Computed properties of Mo2InGaO8 (C2)

Mo2InGaO8 was modelled from MoInO4 (C2/c) by replacing 50% of the In by Ga in an ordered pattern.

How was it computed?
Structure relaxed by r2SCAN in the program VASP. Also run on that structure: the hybrid HSE06 (VASP). Relaxed separately: PBEsol (VASP) and the machine-learned potential MACE-MPA-0.

Computing times, on virtual CPUs of a shared Intel Xeon server
Method | k-points | One run
r2SCAN (VASP) | 7×7×9 | not given
PBEsol (VASP) | 7×7×9 | not given
SCAN+rVV10 (VASP) | 7×7×9 | not given
HSE06 (VASP) | 4×4×5 | not given
MACE-MPA-0 | n/a | under 1 s on 1 CPU
PBEsol+DMFT (w2dynamics) | 8×8×8 | 39 min on 8 CPUs
One run is the wall time to compute the 12-atom cell from scratch, at fixed geometry with those k-points, plus any analysis of its bands, orbitals and charges, which differs between methods. DMFT's k-points and times are for primitive cells, which can have fewer atoms, and one run covers its bands and all the iterations of its loop.

The density of states is a broadened average over interpolated bands, and can be 20% or more from the value at the Fermi level itself. The spins were started parallel, and another order may lie lower.

What does the calculation predict?
Band gap (eV): r2SCAN gives 0.22, HSE06 gives 1.47, PBEsol gives 0.00
Formation energy (eV/atom): r2SCAN gives −1.954
Spin moment per atom (μB): r2SCAN gives 0.17, HSE06 gives 0.17, PBEsol gives 0.00
Volume per atom (Å³): r2SCAN gives 11.00, MACE-MPA-0 gives 11.89
Bulk modulus (GPa): MACE-MPA-0 gives 88
Density of states within 0.4 eV of E_F (states/eV per atom): PBEsol gives 0.33

The r2SCAN gap is so narrow that the bands may be crossed or inverted. Dynamical mean-field theory (PBEsol+DMFT in w2dynamics; U = 3.7 eV and J = 0.53 eV on Mo d; a static U of 8 eV on O p) describes the paramagnet at 600 K. Such results depend on U and J, and some true Mott insulators stay metals. The paramagnet is a bad metal, in which d electrons of Mo scatter too strongly to form quasiparticles, so it has no mass enhancement. It has unscreened d moments of up to 0.8 μB.

What is known of its stability?
At 0 K, MACE-MPA-0 finds no imaginary vibration in a supercell of 24 atoms.

Where are the atoms?
The crystal is monoclinic (C2). Its primitive cell in extended XYZ format, in Å:
12
Lattice="3.4512 -5.5428 -0.0264 3.4512 5.5428 -0.0264 -3.3546 0 3.475" pbc="T T T"
O 2.394 -2.298 2.31
O 1.061 2.195 1.076
O -0.524 -2.298 2.849
O 4.164 2.195 0.609
O 4.168 -0.428 0.819
O -0.74 0.498 2.509
O 1.057 -0.428 0.865
O 2.61 0.498 2.651
Mo 2.613 1.124 0.842
Mo 0.935 -1.146 2.58
Ga 2.613 -3.823 0.842
In 0.935 3.911 2.58